Orthorhombic AlB3N3Sb from first principles

AlB3N3Sb was derived from AlB3N3P (Imm2; itself made from BN by substitution) by replacing P by Sb.

Structure relaxed by rev-vdW-DF2 in the program Quantum ESPRESSO. Also run on that structure: the hybrid HSE06@PBE (GPAW) and MS2 (GPAW).

Computing times, on virtual CPUs of a shared server
Method | k-points | One run
rev-vdW-DF2 (Quantum ESPRESSO) | 7×7×7 | not given
MS2 (GPAW) | 7×7×7 | 4.6 min on 4 CPUs
HSE06@PBE (GPAW) | 4×4×4 | 4.3 min on 2 CPUs
One run is the wall time to compute the 8-atom cell from scratch, at fixed geometry with those k-points, plus any analysis of its bands, orbitals and charges, which differs between methods.

A machine-learned potential finds that this structure, once disturbed, distorts and gains at least 167 meV per atom. In rev-vdW-DF2, the conduction edge lies off the points of symmetry and was only roughly located, which at times puts the electron mass 10% or more off.

Property | Method and value
Band gap (eV) | rev-vdW-DF2 gives 0.73, HSE06@PBE gives 1.28, MS2 gives 0.82
Formation energy (eV/atom) | rev-vdW-DF2 gives −0.444
Volume per atom (Å³) | rev-vdW-DF2 gives 12.84
Harmonic-mean electron mass (m_e) | rev-vdW-DF2 gives 0.564, MS2 gives 0.550
Harmonic-mean hole mass (m_e) | rev-vdW-DF2 gives 0.52, MS2 gives 0.52

In rev-vdW-DF2 the gap is indirect; the valence edge is mainly Sb p and N p; the conduction edge is mainly B p and Al p.

The crystal is orthorhombic (Imm2). Its primitive cell in JSON:
{"lattice_angstrom": [[-2.9689, 3.3003, 2.6204], [2.9689, -3.3003, 2.6204], [2.9689, 3.3003, -2.6204]], "species": ["B", "B", "B", "N", "N", "N", "Al", "Sb"], "fractional": [[0.6544, 0.6544, 0.0], [0.2888, 0.5792, 0.2903], [0.2888, 0.9985, 0.7097], [0.1487, 0.6487, 0.5], [0.5595, 0.7953, 0.2357], [0.5595, 0.3238, 0.7643], [0.7729, 0.2729, 0.5], [0.0605, 0.0605, 0.0]]}

Al has 3 N at 1.93 to 1.97 Å; B has 2 N at 1.45 to 1.49 and 1 Sb at 2.10 to 2.13 Å.